Relaxed structures: HfTiV2O8

In HfTiV2O8, every Hf atom was replaced by Zr, Mo, Ru or Ta. Each began in the structure of HfTiV2O8, and the atoms and the lattice relaxed within its symmetry.

RuTiV2O8 (Cm), held on the lattice of HfTiV2O8, spin-polarized, relaxed in PBEsol:
{"group": "Cm", "cell": {"a": 12.397, "b": 3.777, "c": 6.546, "beta": 107.32}, "sites": [["O", "2a", 0.0667, 0, 0.353], ["O", "2a", 0.1388, 0.5, 0.6894], ["O", "2a", 0.1412, 0, 0.9965], ["O", "2a", 0.2329, 0.5, 0.3197], ["O", "2a", 0.2632, 0, 0.6691], ["O", "2a", 0.3583, 0.5, 0.0002], ["O", "2a", 0.3648, 0, 0.3112], ["O", "2a", 0.4285, 0.5, 0.6488], ["Ru", "2a", 0.097, 0, 0.6729], ["Ti", "2a", 0.4079, 0.5, 0.341], ["V", "2a", 0.1982, 0, 0.2582], ["V", "2a", 0.3025, 0.5, 0.7399]]}
